Relaxed structures: CdIn2Se4

One point defect at a time was put into CdIn2Se4: Cd vacancy; In vacancy; O interstitial. The perfect cell has 28 atoms. Its lattice was held, and the atoms relaxed.

CdIn2Se4 (P-42m), relaxed in PBE (GPAW):
{"group": "P-42m", "cell": {"a": 5.891, "c": 6.084}, "sites": [["Cd", "1a", 0, 0, 0], ["In", "2f", 0, 0.5, 0.5], ["Se", "4n", 0.2723, 0.2723, 0.7647]]}

A neutral Cd vacancy in CdIn2Se4 (P-42m), 28-atom cell, spin-polarized, relaxed in PBE (GPAW):
{"group": "I-42m", "cell": {"a": 11.781, "c": 12.168}, "sites": [["Cd", "2b", 0, 0, 0.5], ["Cd", "4c", 0, 0.5, 0], ["In", "16j", 0.0038, 0.2474, 0.2581], ["Se", "8i", 0.093, 0.093, 0.8687], ["Se", "8i", 0.1437, 0.1437, 0.3955], ["Se", "16j", 0.1346, 0.3619, 0.1195]]}

A neutral In vacancy in CdIn2Se4 (P-42m), 28-atom cell, spin-polarized, relaxed in PBE (GPAW):
{"group": "I222", "cell": {"a": 11.781, "b": 11.781, "c": 12.168}, "sites": [["Cd", "8k", 0.0024, 0.2368, 0.2537], ["In", "2a", 0, 0, 0], ["In", "2c", 0, 0, 0.5], ["In", "2d", 0, 0.5, 0], ["In", "8k", 0.2463, 0.2404, 0.4931], ["Se", "8k", 0.0776, 0.3638, 0.5762], ["Se", "8k", 0.132, 0.3802, 0.1334], ["Se", "8k", 0.1405, 0.1127, 0.8686], ["Se", "8k", 0.1439, 0.0961, 0.36]]}

A neutral O interstitial in CdIn2Se4 (P-42m), 28-atom cell, relaxed in PBE (GPAW):
29
Lattice="5.8906 5.8906 6.0838 -5.8906 5.8906 -6.0838 -5.8906 -5.8906 6.0838" pbc="T T T"
Cd -5.914 5.865 -6.028
O -5.614 4.528 -2.509
Se -7.532 1.578 -1.438
Se -1.608 1.632 -1.392
Se -1.511 7.629 -1.378
Se -4.232 4.492 -1.31
Cd -5.873 0.028 0.007
Se -4.27 1.627 1.437
Se -1.628 4.353 1.381
Se -10.179 1.586 1.454
In -0.36 8.654 2.705
In -2.889 -0.023 3.018
In -5.841 3.007 3.026
In -0.036 2.96 2.99
In -5.896 -2.878 3.124
In -8.73 0.132 3.13
In -2.991 5.868 3.073
In 2.94 5.93 3.071
Se -1.603 1.625 4.631
Se 1.554 4.303 4.608
Se -4.233 -1.579 4.692
Se -4.276 4.287 4.699
Cd -5.833 0.034 6.06
Cd 0.004 0.165 6.211
Se 4.013 4.288 7.249
Se -1.585 -1.537 7.529
Se -4.266 1.647 7.509
Se 1.622 1.697 7.62
Se -1.587 4.363 7.585
